Crystal record: InAuSn (I4/mmm)

This crystal was derived from CuAuSn (I4/mmm) by replacing Cu by In.

We optimised the atoms and lattice with plane-wave r2SCAN in our DFT code, keeping the symmetry. For comparison we relaxed it with PBEsol (our DFT code) and the machine-learned potential MACE-MPA-0.

Computing times, on virtual CPUs of a shared AMD EPYC server
Method | k-points | One run
r2SCAN (our DFT code) | 10×10×10 | 1.8 min on 1 CPU
PBEsol (our DFT code) | 10×10×10 | 64 s on 1 CPU
LAK (VASP) | 10×10×10 | not given
HSE06 (our DFT code) | 8×8×8 | 85 s on 8 CPUs
MACE-MPA-0 | n/a | under 1 s on 1 CPU
One run is the wall time to compute the 6-atom cell from scratch, at fixed geometry with those k-points, plus any analysis of its bands, orbitals and charges, which differs between methods.

The cell's proportions changed by 23% as it relaxed. A machine-learned potential finds that this structure, once disturbed, distorts and gains at least 59 meV per atom. The density of states is a broadened average over interpolated bands, and can be 20% or more from the value at the Fermi level itself.

Property | Method and value
Formation energy (eV/atom) | r2SCAN gives −0.032, PBEsol gives −0.096, MACE-MPA-0 gives −0.096
Volume per atom (Å³) | r2SCAN gives 23.28, PBEsol gives 22.63, MACE-MPA-0 gives 24.16
Bulk modulus (GPa) | MACE-MPA-0 gives 55
Density of states at E_F (states/eV per atom) | r2SCAN gives 0.43, PBEsol gives 0.44
Highest phonon at Γ (cm⁻¹) | r2SCAN gives 155, PBEsol gives 159, MACE-MPA-0 gives 138

It has no band gap in r2SCAN. It has none in HSE06 either.

At 0 K, r2SCAN finds it unstable, with imaginary vibration at the zone centre (down to 30i cm⁻¹), though PBEsol in the program VASP finds no imaginary vibration at the zone centre.

The crystal is tetragonal (I4/mmm). Its primitive cell in POSCAR format:
InAuSn
1.0
-4.1587 0 0
0 4.1587 0
2.0793 -2.0793 -8.0775
In Sn Au
2 2 2
Direct
0 0.5 0
0.5 0 0
0.6821 0.6821 0.3641
0.3179 0.3179 0.6359
0.8552 0.8552 0.7104
0.1448 0.1448 0.2896